Relaxed structures: TaRu

In TaRu, every Ta atom was replaced by Al, Si, Ti or Nb. Each began in the structure of TaRu, and the atoms and the lattice relaxed within its symmetry.

TaRu (Pm-3m), unstable to distortion according to a learned potential, relaxed in vdW-DF-cx (VASP):
{"group": "Pm-3m", "cell": {"a": 3.145}, "sites": [["Ru", "1a", 0, 0, 0], ["Ta", "1b", 0.5, 0.5, 0.5]]}

TaRu (Pm-3m), unstable to distortion according to a learned potential, relaxed in rSCAN (VASP):
{"group": "Pm-3m", "cell": {"a": 3.157}, "sites": [["Ru", "1a", 0, 0, 0], ["Ta", "1b", 0.5, 0.5, 0.5]]}

SiRu (Pm-3m), relaxed in rSCAN (VASP):
{"group": "Pm-3m", "cell": {"a": 2.921}, "sites": [["Ru", "1a", 0, 0, 0], ["Si", "1b", 0.5, 0.5, 0.5]]}

TiRu (Pm-3m), relaxed in vdW-DF-cx (VASP):
{"group": "Pm-3m", "cell": {"a": 3.05}, "sites": [["Ru", "1a", 0, 0, 0], ["Ti", "1b", 0.5, 0.5, 0.5]]}

NbRu (Pm-3m), unstable to distortion according to a learned potential, relaxed in vdW-DF-cx (VASP):
{"group": "Pm-3m", "cell": {"a": 3.151}, "sites": [["Nb", "1b", 0.5, 0.5, 0.5], ["Ru", "1a", 0, 0, 0]]}

NbRu (Pm-3m), unstable to distortion according to a learned potential, relaxed in rSCAN (VASP):
{"group": "Pm-3m", "cell": {"a": 3.169}, "sites": [["Nb", "1b", 0.5, 0.5, 0.5], ["Ru", "1a", 0, 0, 0]]}
